Cd4Be2S3Se3 (P3m1)

Cd4Be2S3Se3 was modelled from Cd4Zn2S3Se3 (P3m1; itself made from CdSe by substitution) by replacing Zn by Be.

PBEsol: plane-wave DFT (GPAW), gave the structure
HSE06: hybrid DFT (VASP), at the PBEsol geometry
MACE-MPA-0: machine-learned potential, relaxed for itself

Computing times, on virtual CPUs of a shared server
Method | k-points | One run
PBEsol (GPAW) | 7×7×1 | 1.7 min on 2 CPUs
rSCAN (VASP) | 7×7×1 | not given
HSE06 (VASP) | 4×4×1 | not given
MACE-MPA-0 | n/a | under 1 s on 1 CPU
One run is the wall time to compute the 12-atom cell from scratch, at fixed geometry with those k-points, plus any analysis of its bands, orbitals and charges, which differs between methods.

A machine-learned potential finds that this structure, once disturbed, distorts and gains at least 22 meV per atom. The formation energy's elemental references include the S8 molecule.

Trigonal, P3m1 (No. 156), with a = 3.947 Å, c = 20.032 Å
S 1a (0, 0, 0.8675), 1b (1/3, 2/3, 0.3738), 1a (0, 0, 0.5478)
Be 1b (1/3, 2/3, 0.8399), 1b (1/3, 2/3, 0.1612)
Se 1b (1/3, 2/3, 0.7300), 1b (1/3, 2/3, 0.0510), 1a (0, 0, 0.1932)
Cd 1a (0, 0, 0.6711), 1b (1/3, 2/3, 0.4977), 1a (0, 0, 0.3233), 1a (0, 0, 0.9917)

Band gap (eV): PBEsol gives 0.95, HSE06 gives 2.02
Formation energy (eV/atom): PBEsol gives −0.588, MACE-MPA-0 gives −0.589
Volume per atom (Å³): PBEsol gives 22.53, MACE-MPA-0 gives 23.80
Bulk modulus (GPa): MACE-MPA-0 gives 55
Harmonic-mean electron mass (m_e): PBEsol gives 0.144
Harmonic-mean hole mass (m_e): PBEsol gives 0.39

In PBEsol the gap is direct; the valence edge is mainly Se p; the conduction edge is mainly Cd s and S s.

At 0 K, MACE-MPA-0 finds no imaginary vibration in a supercell of 48 atoms.